Relaxed structures: In5P2AsSb2

One point defect at a time was put into In5P2AsSb2: In-on-P antisite; In vacancy (next to 2 As and 2 P); H interstitial. The perfect cell has 30 atoms. Its lattice was held, and the atoms relaxed.

In5P2AsSb2 (Cm), relaxed in r2SCAN (our DFT code):
{"group": "Cm", "cell": {"a": 7.58, "b": 21.984, "c": 4.386, "beta": 125.36}, "sites": [["As", "2a", 0.2522, 0.5, 0.7522], ["In", "2a", 0.0066, 0.5, 0.0066], ["In", "4b", 0.0203, 0.0943, 0.0204], ["In", "4b", 0.4748, 0.1897, 0.9748], ["P", "4b", 0.2485, 0.0925, 0.7485], ["Sb", "4b", 0.2521, 0.302, 0.752]]}

In5P2AsSb2 (Cm), relaxed in PBEsol (our DFT code):
{"group": "Cm", "cell": {"a": 7.54, "b": 21.872, "c": 4.365, "beta": 125.38}, "sites": [["As", "2a", 0.2521, 0.5, 0.752], ["In", "2a", 0.0064, 0.5, 0.0065], ["In", "4b", 0.0204, 0.0944, 0.0205], ["In", "4b", 0.475, 0.1893, 0.9749], ["P", "4b", 0.2478, 0.0924, 0.7478], ["Sb", "4b", 0.2526, 0.3017, 0.7524]]}

In5P2AsSb2 (Cm), relaxed in GAM (VASP):
{"group": "Cm", "cell": {"a": 7.741, "b": 22.437, "c": 4.477, "beta": 125.33}, "sites": [["As", "2a", 0.2526, 0.5, 0.7526], ["In", "2a", 0.0012, 0.5, 0.0013], ["In", "4b", 0.0225, 0.0945, 0.0226], ["In", "4b", 0.4749, 0.1883, 0.9749], ["P", "4b", 0.249, 0.0926, 0.749], ["Sb", "4b", 0.2516, 0.3017, 0.7515]]}

In5P2AsSb2 (started in Cm), relaxed in HSE06 (our DFT code):
{"group": "Imm2", "cell": {"a": 4.386, "b": 21.943, "c": 6.165}, "sites": [["As", "2a", 0, 0, 0.7522], ["In", "2b", 0, 0.5, 0.0055], ["In", "4d", 0, 0.0947, 0.0198], ["In", "4d", 0, 0.3102, 0.9768], ["P", "4d", 0, 0.4072, 0.7484], ["Sb", "4d", 0, 0.1981, 0.7513]]}

A neutral In-on-P antisite in In5P2AsSb2 (Cm), 30-atom cell, relaxed in r2SCAN (our DFT code):
30
Lattice="-4.3861 0 -6.1821 -8.7723 0 6.1821 -2.1931 10.9919 -3.091" pbc="T T T"
As -6.555 10.962 -7.731
In -8.793 10.985 -6.265
In -4.359 6.581 -5.928
Sb -8.784 4.363 -4.683
P -8.892 8.951 -4.668
Sb -4.37 4.177 -4.597
In -4.37 8.961 -4.587
In -6.784 8.915 -3.253
In -10.979 8.927 -3.17
In -6.61 4.169 -2.951
In -10.955 4.18 -2.942
In -2.177 4.266 -2.9
P -6.584 2.027 -1.572
Sb -6.622 6.637 -1.594
As -6.61 10.99 -1.589
P -10.961 2.054 -1.526
P -2.191 2.161 -1.507
Sb -10.97 6.628 -1.538
Sb -2.136 6.691 -1.512
In -13.162 1.989 -0.145
In -8.752 2.076 -0.145
In -4.406 2.074 -0.143
In -4.417 6.825 0.105
In -8.773 6.799 0.174
As -8.762 0.037 1.534
Sb -8.772 4.343 1.543
P -8.666 8.965 1.513
In -6.573 0.04 3.049
In -10.753 8.917 2.965
In -10.955 0.19 3.06

A neutral In-on-P antisite in In5P2AsSb2 (Cm), 30-atom cell, relaxed in PBEsol (our DFT code):
30
Lattice="-4.3651 0 -6.1477 -8.7303 0 6.1477 -2.1826 10.9358 -3.0739" pbc="T T T"
As -6.534 10.894 -7.69
In -8.758 10.932 -6.228
In -4.315 6.574 -5.909
Sb -8.737 4.346 -4.666
Sb -4.343 4.174 -4.578
P -8.852 8.911 -4.639
In -4.36 8.931 -4.542
In -10.927 8.875 -3.154
In -6.759 8.883 -3.226
In -10.898 4.144 -2.932
In -6.575 4.148 -2.939
In -2.167 4.229 -2.874
P -6.553 2.019 -1.563
Sb -6.584 6.604 -1.592
P -10.91 2.042 -1.507
P -2.181 2.129 -1.492
Sb -10.902 6.582 -1.543
Sb -2.12 6.651 -1.501
In -13.097 1.98 -0.139
In -8.709 2.066 -0.145
In -4.388 2.062 -0.144
In -4.394 6.799 0.104
In -8.724 6.765 0.173
As -8.723 0.031 1.529
As -4.407 0.004 1.505
Sb -8.733 4.319 1.536
P -8.626 8.918 1.506
In -10.706 8.857 2.942
In -6.55 0.042 3.043
In -10.91 0.189 3.02

A neutral In-on-P antisite in In5P2AsSb2 (Cm), 30-atom cell, relaxed in GAM (VASP):
30
Lattice="-4.477 0 -6.3155 -8.954 0 6.3155 -2.2385 11.2187 -3.1578" pbc="T T T"
As -6.701 11.206 -7.911
In -4.439 6.679 -6.128
Sb -8.958 4.456 -4.773
P -9.076 9.14 -4.767
Sb -4.461 4.27 -4.688
In -4.467 9.128 -4.682
In -11.203 9.116 -3.277
In -6.973 9.098 -3.297
In -6.743 0.004 -3.201
In -11.178 4.23 -3.01
In -6.744 4.225 -3.007
In -2.217 4.302 -2.965
P -11.19 2.101 -1.559
P -6.72 2.076 -1.602
Sb -11.168 6.761 -1.594
Sb -6.762 6.761 -1.608
Sb -2.203 6.803 -1.55
P -2.236 2.199 -1.541
In -13.435 2.054 -0.168
In -8.931 2.126 -0.165
In -4.498 2.13 -0.156
In -4.516 6.991 0.126
In -8.955 6.967 0.19
As -4.518 0.013 1.547
P -8.843 9.152 1.55
As -8.937 0.04 1.555
Sb -8.951 4.438 1.581
In -10.929 9.096 3.043
In -11.185 0.232 3.116
In -6.711 0.05 3.153

A neutral In-on-P antisite in In5P2AsSb2 (Cm), 30-atom cell, relaxed in HSE06 (our DFT code):
30
Lattice="-4.3858 0 -6.1648 -8.7716 0 6.1648 -2.1929 10.9714 -3.0824" pbc="T T T"
As -6.551 10.929 -7.716
In -8.795 10.961 -6.256
In -4.367 6.518 -5.846
Sb -8.796 4.358 -4.67
P -8.922 8.927 -4.669
In -4.358 8.961 -4.587
Sb -4.358 4.118 -4.549
In -6.817 8.876 -3.28
In -10.986 8.907 -3.144
In -6.621 4.147 -2.954
In -10.958 4.19 -2.926
In -2.159 4.298 -2.878
P -6.596 2.016 -1.569
Sb -6.615 6.614 -1.612
As -6.6 10.956 -1.617
P -10.953 2.05 -1.533
P -2.188 2.204 -1.484
Sb -10.996 6.623 -1.5
Sb -2.12 6.709 -1.481
In -13.151 1.974 -0.151
In -8.759 2.072 -0.138
In -4.415 2.08 -0.148
In -4.423 6.806 0.088
In -8.761 6.776 0.15
As -8.773 0.04 1.543
Sb -8.767 4.339 1.541
P -8.638 8.942 1.487
In -10.706 8.891 2.938
In -6.562 0.041 3.027
In -10.966 0.249 3.075

A neutral In vacancy (next to 2 As and 2 P) in In5P2AsSb2 (Cm), 30-atom cell, relaxed in r2SCAN (our DFT code):
29
Lattice="-4.3861 0 -6.1821 -8.7723 0 6.1821 -2.1931 10.9919 -3.091" pbc="T T T"
In -4.367 6.895 -5.948
Sb -8.781 4.341 -4.661
Sb -4.352 4.333 -4.675
P -4.382 9.088 -4.691
P -8.765 8.974 -4.638
As -4.177 0 -4.512
In -6.533 8.954 -3.271
In -6.501 0 -3.213
In -10.966 9.036 -3.189
In -2.174 4.097 -2.857
In -10.995 4.153 -2.91
In -6.565 4.164 -2.938
P -2.189 1.904 -1.6
Sb -10.984 6.661 -1.588
Sb -6.588 6.651 -1.57
Sb -2.159 6.659 -1.584
P -10.974 2.009 -1.532
P -6.572 2.018 -1.547
In -4.339 2.038 -0.18
In -13.207 1.947 -0.121
In -8.773 1.956 -0.098
In -8.802 6.839 0.181
In -4.372 6.827 0.154
As -4.391 0 1.534
Sb -8.791 4.331 1.503
P -8.781 8.983 1.559
As -8.977 0 1.663
In -6.675 0 2.979
In -11.014 9.045 2.97

A neutral In vacancy (next to 2 As and 2 P) in In5P2AsSb2 (Cm), 30-atom cell, relaxed in PBEsol (our DFT code):
29
Lattice="-4.3651 0 -6.1477 -8.7303 0 6.1477 -2.1826 10.9358 -3.0739" pbc="T T T"
In -4.35 6.905 -5.898
Sb -4.323 4.324 -4.662
P -4.358 9.147 -4.717
Sb -8.732 4.317 -4.644
P -8.721 8.935 -4.599
As -4.108 0 -4.452
In -6.478 8.918 -3.265
In -6.457 0 -3.195
In -10.914 9.011 -3.163
In -10.94 4.123 -2.903
In -6.525 4.133 -2.922
In -2.167 4.031 -2.824
P -2.175 1.789 -1.643
Sb -10.944 6.629 -1.582
Sb -6.55 6.619 -1.571
Sb -2.14 6.612 -1.588
P -10.927 1.994 -1.514
P -6.538 2.001 -1.525
In -4.295 2.018 -0.191
In -13.161 1.929 -0.119
In -8.731 1.925 -0.089
In -8.758 6.812 0.171
In -4.342 6.803 0.152
As -4.373 0 1.538
Sb -8.762 4.307 1.492
P -8.744 8.942 1.56
As -9.008 0 1.707
In -6.664 0 2.96
In -10.978 9.006 2.955

A neutral In vacancy (next to 2 As and 2 P) in In5P2AsSb2 (Cm), 30-atom cell, relaxed in GAM (VASP):
29
Lattice="-4.477 0 -6.3155 -8.954 0 6.3155 -2.2385 11.2187 -3.1578" pbc="T T T"
In -4.452 7.022 -6.067
Sb -4.441 4.408 -4.756
As -4.285 0 -4.654
Sb -8.964 4.443 -4.745
P -8.937 9.153 -4.745
P -4.477 9.156 -4.73
In -6.675 9.126 -3.345
In -11.199 9.205 -3.294
In -6.628 0 -3.24
In -11.233 4.215 -2.973
In -6.704 4.222 -2.989
In -2.214 4.197 -2.909
P -11.206 2.056 -1.588
P -6.699 2.066 -1.587
P -2.238 2.062 -1.573
Sb -11.216 6.791 -1.625
Sb -6.726 6.775 -1.588
Sb -2.202 6.81 -1.598
In -13.472 1.999 -0.152
In -4.436 2.092 -0.187
In -8.96 2.014 -0.137
In -8.995 7.004 0.185
In -4.465 6.997 0.169
Sb -8.977 4.428 1.533
As -9.133 0 1.642
As -4.474 0 1.556
P -8.968 9.162 1.57
In -11.233 9.22 3.006
In -6.81 0 3.071

A neutral In vacancy (next to 2 As and 2 P) in In5P2AsSb2 (Cm), 30-atom cell, relaxed in HSE06 (our DFT code):
29
Lattice="-4.3858 0 -6.1648 -8.7716 0 6.1648 -2.1929 10.9714 -3.0824" pbc="T T T"
In -4.364 6.887 -5.949
Sb -4.366 4.33 -4.675
P -4.382 9.062 -4.667
Sb -8.779 4.333 -4.647
P -8.763 8.958 -4.623
As -4.176 0 -4.483
In -6.533 8.94 -3.258
In -6.501 0 -3.204
In -10.963 9.028 -3.183
In -10.999 4.14 -2.894
In -2.171 4.084 -2.866
In -6.564 4.157 -2.917
P -2.189 1.91 -1.584
Sb -10.978 6.65 -1.596
Sb -6.587 6.638 -1.564
Sb -2.173 6.641 -1.592
P -10.972 2 -1.53
P -6.57 2.013 -1.54
In -4.34 2.031 -0.176
In -13.192 1.935 -0.124
In -8.77 1.944 -0.101
In -8.806 6.831 0.188
In -4.372 6.814 0.166
As -4.394 0 1.534
Sb -8.785 4.322 1.487
P -8.779 8.971 1.553
As -8.988 0 1.666
In -6.678 0 2.961
In -10.999 9.036 2.959

A neutral H interstitial in In5P2AsSb2 (Cm), 30-atom cell, relaxed in r2SCAN (our DFT code):
31
Lattice="-4.3861 0 -6.1821 -8.7723 0 6.1821 -2.1931 10.9919 -3.091" pbc="T T T"
As -6.546 10.988 -7.748
In -8.751 10.983 -6.243
In -4.357 6.822 -6.008
P -8.753 8.955 -4.673
Sb -4.36 4.346 -4.645
Sb -8.755 4.431 -4.621
P -4.352 8.965 -4.627
In -10.936 8.898 -3.263
In -6.574 8.925 -3.281
In -10.963 4.206 -2.924
In -6.553 4.191 -2.938
P -1.774 2.035 -1.79
P -10.914 2.028 -1.599
P -6.669 2.035 -1.593
Sb -10.955 6.66 -1.555
Sb -6.567 6.668 -1.606
As -10.907 10.966 -1.624
Sb -2.15 6.655 -1.543
As -6.578 10.937 -1.548
H -2.915 1.957 -0.897
In -12.984 2.071 -0.1
In -8.809 2.073 -0.145
In -13.086 10.895 -0.13
In -8.776 10.94 -0.033
In -4.815 2.099 0.125
In -8.746 6.834 0.118
In -4.385 6.842 0.092
Sb -8.708 4.37 1.476
P -8.759 8.937 1.557
In -10.944 8.91 2.963
In -10.896 4.265 3.175

A neutral H interstitial in In5P2AsSb2 (Cm), 30-atom cell, relaxed in PBEsol (our DFT code):
31
Lattice="-4.3651 0 -6.1477 -8.7303 0 6.1477 -2.1826 10.9358 -3.0739" pbc="T T T"
As -6.512 10.929 -7.707
In -8.705 10.928 -6.21
In -4.333 6.794 -5.975
Sb -4.339 4.329 -4.626
Sb -8.71 4.429 -4.595
P -8.713 8.914 -4.646
P -4.328 8.92 -4.597
In -6.542 8.876 -3.272
In -10.885 8.849 -3.249
In -10.912 4.175 -2.911
In -6.519 4.165 -2.922
P -1.766 2.019 -1.776
P -10.857 2.012 -1.591
P -6.638 2.023 -1.583
Sb -10.903 6.618 -1.553
Sb -6.541 6.631 -1.603
As -10.854 10.909 -1.615
Sb -2.136 6.615 -1.537
As -6.542 10.877 -1.541
H -2.905 1.937 -0.859
In -12.918 2.061 -0.103
In -8.766 2.065 -0.142
In -13.024 10.838 -0.127
In -8.732 10.883 -0.037
In -4.807 2.1 0.142
In -8.708 6.805 0.117
In -4.366 6.822 0.08
Sb -8.669 4.352 1.467
P -8.716 8.894 1.55
In -10.889 8.859 2.944
In -10.849 4.234 3.16

A neutral H interstitial in In5P2AsSb2 (Cm), 30-atom cell, relaxed in GAM (VASP):
31
Lattice="-4.477 0 -6.3155 -8.954 0 6.3155 -2.2385 11.2187 -3.1578" pbc="T T T"
As -6.674 11.217 -7.925
In -8.925 11.213 -6.351
In -4.443 6.983 -6.144
Sb -4.44 4.435 -4.75
P -8.939 9.143 -4.788
Sb -8.929 4.531 -4.733
P -4.439 9.139 -4.741
In -6.711 9.095 -3.386
In -11.168 9.083 -3.345
In -2.172 4.328 -3.06
In -6.68 4.247 -3.008
In -11.187 4.269 -2.987
P -1.802 2.074 -1.821
As -11.142 11.191 -1.654
P -11.131 2.072 -1.635
P -6.819 2.08 -1.625
Sb -11.173 6.792 -1.595
Sb -6.709 6.797 -1.646
Sb -2.188 6.79 -1.582
As -6.717 11.158 -1.599
H -2.877 2.013 -0.892
In -9.011 2.121 -0.152
In -13.237 2.116 -0.126
In -13.363 11.115 -0.094
In -8.961 11.165 0.001
In -8.931 6.997 0.125
In -4.476 7.024 0.075
In -5.043 2.146 0.193
Sb -8.895 4.466 1.519
P -8.933 9.119 1.576
In -11.167 9.093 3.006

A neutral H interstitial in In5P2AsSb2 (Cm), 30-atom cell, relaxed in HSE06 (our DFT code):
31
Lattice="-4.3858 0 -6.1648 -8.7716 0 6.1648 -2.1929 10.9714 -3.0824" pbc="T T T"
As -6.548 10.97 -7.721
In -8.761 10.964 -6.224
In -4.359 6.809 -5.989
P -8.757 8.932 -4.662
Sb -4.36 4.338 -4.627
Sb -8.77 4.418 -4.607
P -4.357 8.945 -4.608
In -10.935 8.876 -3.254
In -6.578 8.91 -3.268
In -10.962 4.202 -2.911
In -6.563 4.184 -2.94
P -1.751 2.037 -1.795
P -10.911 2.029 -1.589
P -6.683 2.037 -1.589
Sb -6.571 6.653 -1.603
As -10.903 10.942 -1.619
Sb -10.96 6.649 -1.542
Sb -2.156 6.634 -1.531
As -6.591 10.92 -1.542
H -2.89 1.966 -0.9
In -12.974 2.071 -0.101
In -8.805 2.072 -0.142
In -13.078 10.875 -0.129
In -8.773 10.917 -0.023
In -4.796 2.096 0.092
In -8.746 6.821 0.113
In -4.391 6.819 0.092
Sb -8.699 4.366 1.471
P -8.764 8.911 1.562
In -10.945 8.888 2.964
In -10.885 4.261 3.155
